Crystal record: Sn2Si2GeC3 (Fmm2)

Sn2Si2GeC3 was derived from SnSiGe2 (P-4m2; itself made from SiGe by substitution) by replacing 75% of the Ge by C in an ordered pattern.

How was it computed?
VASP relaxed the cell in PBE, with PBE PAW potentials (C, Si, Ge_d, Sn_d), a 520 eV cutoff, Gaussian smearing of 0.1 eV. A copy was also relaxed with the machine-learned potential MACE-MPA-0.

Computing times, on virtual CPUs of a shared server
Method | k-points | One run
PBE (VASP) | 7×7×7 | 3.4 min on 1 CPU
MACE-MPA-0 | n/a | under 1 s on 1 CPU
One run is the wall time to compute the 8-atom cell from scratch, at fixed geometry with those k-points, plus any analysis of its bands, orbitals and charges, which differs between methods.

The density of states is a broadened average over interpolated bands, and can be 20% or more from the value at the Fermi level itself. The formation energy's elemental references include diamond-cubic C.

Where are the atoms?
The crystal is orthorhombic (Fmm2). Its primitive cell in POSCAR format:
Sn2Si2GeC3
1.0
-3.5926 3.4717 0
-3.5926 -3.4717 0
3.5926 0 5.0273
Si C Ge Sn
2 3 1 2
Direct
0.0412 0.0412 0.018
0.4768 0.4768 0.018
0.3564 0.8564 0.2128
0.8564 0.3564 0.2128
0.151 0.151 0.8019
0.6438 0.6438 0.7877
0.2103 0.764 0.4744
0.764 0.2103 0.4744

What does the calculation predict?
Property | Method and value
Formation energy (eV/atom) | PBE gives 0.493, MACE-MPA-0 gives 0.389
Volume per atom (Å³) | PBE gives 15.68, MACE-MPA-0 gives 15.69
Bulk modulus (GPa) | MACE-MPA-0 gives 139
Density of states within 0.4 eV of E_F (states/eV per atom) | PBE gives 0.06

It has no band gap in PBE.

What is known of its stability?
At 0 K, MACE-MPA-0 finds no imaginary vibration in a supercell of 64 atoms. In PBE it is unstable against its elements.